Relaxed structures: SrHgSn

In SrHgSn, every Hg atom was replaced by Zn, Cd or In. Each began in the structure of SrHgSn, and the atoms and the lattice relaxed within its symmetry.

SrHgSn (P63mc), relaxed in r2SCAN+rVV10+SOC:
{"group": "P6_3mc", "cell": {"a": 4.898, "c": 8.171}, "sites": [["Hg", "2b", "1/3", "2/3", 0.202], ["Sn", "2b", "1/3", "2/3", 0.7838], ["Sr", "2a", 0, 0, 0.4999]]}

SrZnSn (P63/mmc), relaxed in r2SCAN+rVV10+SOC:
{"group": "P6_3/mmc", "cell": {"a": 4.593, "c": 9.094}, "sites": [["Sn", "2c", "1/3", "2/3", 0.25], ["Sr", "2a", 0, 0, 0], ["Zn", "2d", "1/3", "2/3", 0.75]]}

SrCdSn (P63mc), relaxed in r2SCAN+rVV10+SOC:
{"group": "P6_3mc", "cell": {"a": 4.947, "c": 8.1}, "sites": [["Cd", "2b", "1/3", "2/3", 0.2015], ["Sn", "2b", "1/3", "2/3", 0.7871], ["Sr", "2a", 0, 0, 0.4971]]}

SrCdSn (P63mc), relaxed in HSE06:
{"group": "P6_3mc", "cell": {"a": 4.988, "c": 8.158}, "sites": [["Cd", "2b", "1/3", "2/3", 0.2019], ["Sn", "2b", "1/3", "2/3", 0.788], ["Sr", "2a", 0, 0, 0.4958]]}

SrInSn (P63mc), relaxed in PBEsol:
{"group": "P6_3mc", "cell": {"a": 5.207, "c": 7.445}, "sites": [["In", "2b", "1/3", "2/3", 0.2156], ["Sn", "2b", "1/3", "2/3", 0.773], ["Sr", "2a", 0, 0, 0.4971]]}

SrInSn (P63mc), relaxed in r2SCAN+rVV10+SOC:
{"group": "P6_3mc", "cell": {"a": 5.228, "c": 7.536}, "sites": [["In", "2b", "1/3", "2/3", 0.2145], ["Sn", "2b", "1/3", "2/3", 0.7739], ["Sr", "2a", 0, 0, 0.4973]]}

SrInSn (P63mc), relaxed in HSE06:
{"group": "P6_3mc", "cell": {"a": 5.288, "c": 7.496}, "sites": [["In", "2b", "1/3", "2/3", 0.2159], ["Sn", "2b", "1/3", "2/3", 0.7728], ["Sr", "2a", 0, 0, 0.497]]}

SrInSn (P63mc), held on the lattice of SrHgSn, relaxed in r2SCAN:
{"group": "P6_3mc", "cell": {"a": 4.929, "c": 8.357}, "sites": [["In", "2b", "1/3", "2/3", 0.2041], ["Sn", "2b", "1/3", "2/3", 0.7818], ["Sr", "2a", 0, 0, 0.4998]]}

SrInSn (P63mc), held on the lattice of SrHgSn, relaxed in PBEsol:
{"group": "P6_3mc", "cell": {"a": 4.917, "c": 8.003}, "sites": [["In", "2b", "1/3", "2/3", 0.214], ["Sn", "2b", "1/3", "2/3", 0.7734], ["Sr", "2a", 0, 0, 0.4983]]}

SrInSn (P63mc), held on the lattice of SrHgSn, relaxed in r2SCAN+rVV10+SOC:
{"group": "P6_3mc", "cell": {"a": 4.897, "c": 8.17}, "sites": [["In", "2b", "1/3", "2/3", 0.2173], ["Sn", "2b", "1/3", "2/3", 0.7701], ["Sr", "2a", 0, 0, 0.4983]]}

SrInSn (P63mc), held on the lattice of SrHgSn, relaxed in HSE06:
{"group": "P6_3mc", "cell": {"a": 4.952, "c": 8.228}, "sites": [["In", "2b", "1/3", "2/3", 0.2048], ["Sn", "2b", "1/3", "2/3", 0.7818], ["Sr", "2a", 0, 0, 0.4991]]}
